Relaxed structures: CdSnPAs

Films of CdSnPAs with (11-20) faces were cut to different thicknesses. Each has the bulk's composition, and bare surfaces. Indices refer to the conventional cell of the ordered crystal (R3m). The in-plane lattice was held at the bulk's, and all atoms relaxed.

The (11-20) surface of CdSnPAs (R3m), 4.2 Å film, relaxed in PBEsol (GPAW):
8
Lattice="7.2772 0.0001 0 -2.4707 6.916 0 0 0 15.1201" pbc="T T F"
As 3.496 0.161 5.996
P 5.839 3.584 6.59
Sn -0.964 5.991 7.134
Cd 3.679 2.368 7.353
Cd 2.443 5.826 7.767
Sn 0.271 2.533 7.986
P 7.075 0.126 8.53
As 2.261 3.619 9.124

The (11-20) surface of CdSnPAs (R3m), 6.4 Å film, relaxed in PBEsol (GPAW):
12
Lattice="7.2772 0.0001 0 -2.4707 6.916 0 0 0 17.2402" pbc="T T F"
As 1.163 6.855 6.113
P -1.221 3.48 6.439
Cd 3.777 2.416 6.897
Sn -1.033 5.918 6.953
P 7.04 0.117 8.62
Sn -0.087 2.759 8.62
As 2.338 3.659 8.62
Cd 1.99 6.269 8.62
Cd 3.777 2.416 10.343
Sn -1.033 5.918 10.288
P -1.221 3.48 10.801
As 1.163 6.855 11.127

The (11-20) surface of CdSnPAs (R3m), 8.5 Å film, relaxed in PBEsol (GPAW):
16
Lattice="7.2772 0.0001 0 -2.4707 6.916 0 0 0 19.3603" pbc="T T F"
As 1.127 6.913 5.91
P 6.022 3.475 6.597
Sn -0.92 5.934 7.013
Cd 3.742 2.321 7.054
Cd 2.155 6.145 8.274
P 7.121 0.052 8.611
Sn -0.008 2.682 8.632
As 2.391 3.6 8.808
As 3.626 0.142 10.553
P 5.886 3.51 10.749
Sn -1.244 6.14 10.728
Cd 3.39 2.687 11.087
Sn 0.315 2.476 12.347
Cd 2.507 5.779 12.306
P 7.257 0.017 12.763
As 2.362 3.455 13.45
